Computed properties of WMnIrRh (I-4m2)

This crystal was derived from WFeIrRh (I-4m2) by replacing Fe by Mn.

How was it computed?
We optimised the atoms and lattice with plane-wave r2SCAN, keeping the symmetry. For comparison we relaxed it with PBEsol and the machine-learned potential PET-OMat-S.

Computing times, on virtual CPUs of a shared AMD EPYC server
Method | k-points | One run
r2SCAN | 12×12×12 | 2 min on 1 CPU
PBEsol | 12×12×12 | 80 s on 1 CPU
r2SCAN (second run) | 12×12×12 | 69 s on 1 CPU
PET-OMat-S | n/a | under 1 s on 1 CPU
PBEsol+DMFT (w2dynamics) | 16×16×16 | not given
One run is the wall time to compute the 4-atom cell from scratch, at fixed geometry with those k-points, plus any analysis of its bands, orbitals and charges, which differs between methods. DMFT's k-points and times are for primitive cells, which can have fewer atoms, and one run covers its bands and all the iterations of its loop.

r2SCAN tends to overstate a metal's moments. The formation energy's elemental references include antiferromagnetic fcc Mn. The density of states is a broadened average over interpolated bands, and can be 20% or more from the value at the Fermi level itself. Bulk WMnIrRh was computed with parallel spins. At its relaxed geometry under PBEsol, the lower of two antiparallel starts ends about 125 meV per magnetic atom lower, so the moment, gap and stability given are not the ground state's. That test may not hold for r2SCAN, which finds much larger moments.

Where are the atoms?
The crystal is tetragonal (I-4m2). Its primitive cell in POSCAR format:
WMnIrRh
1.0
-1.9701 1.9701 3.6826
1.9701 -1.9701 3.6826
1.9701 1.9701 -3.6826
Mn Rh W Ir
1 1 1 1
Direct
0.5 0.5 0
0.25 0.75 0.5
0 0 0
0.75 0.25 0.5

What does the calculation predict?
Formation energy (eV/atom): r2SCAN gives −0.274, PBEsol gives −0.210, PET-OMat-S gives −0.236
Spin moment per atom (μB): r2SCAN gives 0.86, PBEsol gives 0.38
Volume per atom (Å³): r2SCAN gives 14.29, PBEsol gives 13.55, PET-OMat-S gives 14.19
Bulk modulus (GPa): PBEsol gives 280, PET-OMat-S gives 187
Density of states at E_F (states/eV per atom): r2SCAN gives 0.70, PBEsol gives 0.88

It has no band gap in r2SCAN. Dynamical mean-field theory (PBEsol+DMFT in w2dynamics; U = 6 eV and J = 0.76 eV on Mn d; U = 4.5 eV and J = 0.67 eV on Rh d) describes the paramagnet at 600 K. Such results depend on U and J. The paramagnet is a bad metal, in which d electrons of Mn scatter too strongly to form quasiparticles, so it has no mass enhancement. It has unscreened d moments of up to 3.1 μB.

What is known of its stability?
At 0 K, r2SCAN finds no imaginary vibration at the zone centre.